Relaxed structures: Ga5AsSb4

Films of Ga5AsSb4 with (100) faces were cut to different thicknesses. Each has the bulk's composition, and bare surfaces. Indices refer to the conventional cell of the ordered crystal (I-4). On the cubic axes of the simpler crystal in which As and Sb aren't told apart, (100) is of the type {310}. The in-plane lattice was held at the bulk's, and all atoms relaxed.

The (100) surface of Ga5AsSb4 (I-4), 4.8 Å film, relaxed in PBEsol (VASP):
10
Lattice="6.021 0 0 0 9.5155 0 0 0 16.8801" pbc="T T F"
Sb 0.323 8.889 6.365
Sb 2.5 1.305 6.894
Ga 5.202 2.136 6.897
Ga 1.087 6.891 8.059
Ga 4.444 0 8.44
As 5.933 4.758 8.44
Ga 1.087 2.624 8.821
Ga 5.202 7.379 9.983
Sb 2.5 8.21 9.986
Sb 0.323 0.627 10.515

The (100) surface of Ga5AsSb4 (I-4), 9.5 Å film, relaxed in PBEsol (VASP):
20
Lattice="6.021 0 0 0 9.5155 0 0 0 21.6381" pbc="T T F"
Sb 0.65 9.014 6.58
Sb 2.679 1.524 7.164
Ga 3.379 4.606 7.76
Ga 1.272 6.893 8.038
Ga 4.678 0.095 8.302
As 0.036 4.754 8.355
Ga 1.521 2.864 9.203
Sb 3.442 7.533 9.424
Sb 0.033 1.022 10.41
Ga 4.889 5.525 10.438
Sb 3.043 3.735 11.229
Ga 1.879 8.748 11.2
Sb 0.431 6.74 12.214
Ga 4.531 1.894 12.435
As 3.047 0.004 13.283
Ga 1.667 4.663 13.336
Ga 4.282 7.38 13.6
Ga 0.369 0.151 13.878
Sb 5.689 3.234 14.474
Sb 3.661 5.26 15.058

The (100) surface of Ga5AsSb4 (I-4), 14.3 Å film, relaxed in PBEsol (VASP):
30
Lattice="6.021 0 0 0 9.5155 0 0 0 26.3961" pbc="T T F"
Sb 0.591 9.022 6.549
Sb 2.627 1.527 7.196
Ga 3.343 4.541 7.687
Ga 1.232 6.893 7.992
Ga 4.61 0.053 8.296
As 0.038 4.729 8.291
Ga 1.484 2.863 9.266
Sb 3.323 7.551 9.479
Ga 4.864 5.552 10.314
Sb 6.011 0.971 10.37
Sb 3.106 3.766 11.219
Ga 1.682 8.644 11.305
Ga 4.483 1.804 12.337
Sb 0.146 6.703 12.271
As 3.039 0 13.198
Ga 1.659 4.758 13.198
Sb 0.146 2.813 14.125
Ga 4.483 7.711 14.06
Ga 1.682 0.871 15.092
Sb 3.106 5.749 15.177
Sb 6.011 8.544 16.026
Ga 4.864 3.964 16.082
Sb 3.323 1.964 16.917
Ga 1.484 6.653 17.13
As 0.038 4.786 18.106
Ga 4.61 9.463 18.1
Ga 1.232 2.623 18.404
Ga 3.343 4.975 18.709
Sb 2.627 7.989 19.201
Sb 0.591 0.493 19.847

The (100) surface of Ga5AsSb4 (I-4), 19.0 Å film, relaxed in PBEsol (VASP):
40
Lattice="6.021 0 0 0 9.5155 0 0 0 31.1542" pbc="T T F"
Sb 0.56 9.02 6.544
Sb 2.606 1.521 7.175
Ga 3.319 4.557 7.692
Ga 1.191 6.896 7.994
Ga 4.585 0.054 8.298
As 0.001 4.735 8.311
Ga 1.466 2.86 9.241
Sb 3.293 7.545 9.464
Ga 4.821 5.555 10.336
Sb 6.008 0.969 10.362
Sb 3.066 3.748 11.213
Ga 1.677 8.637 11.305
Ga 4.481 1.808 12.322
Sb 0.122 6.713 12.278
Ga 1.603 4.741 13.179
As 3.061 9.505 13.184
Ga 4.485 7.7 14.108
Sb 0.074 2.827 14.16
Ga 1.674 0.903 15.006
Sb 3.087 5.697 15.133
Sb 0.077 8.576 16.021
Ga 4.685 3.855 16.148
Sb 3.084 1.931 16.994
Ga 1.474 6.573 17.047
Ga 4.614 0.017 17.975
As 0.05 4.768 17.971
Ga 1.47 2.95 18.832
Sb 3.133 7.56 18.876
Ga 4.687 5.636 19.85
Sb 0.055 1.01 19.942
Sb 2.998 3.788 20.792
Ga 1.81 8.718 20.818
Sb 0.283 6.729 21.69
Ga 4.476 1.898 21.913
As 3.011 0.023 22.843
Ga 1.574 4.704 22.856
Ga 4.202 7.378 23.16
Ga 0.309 0.201 23.462
Sb 5.617 3.237 23.979
Sb 3.57 5.253 24.61
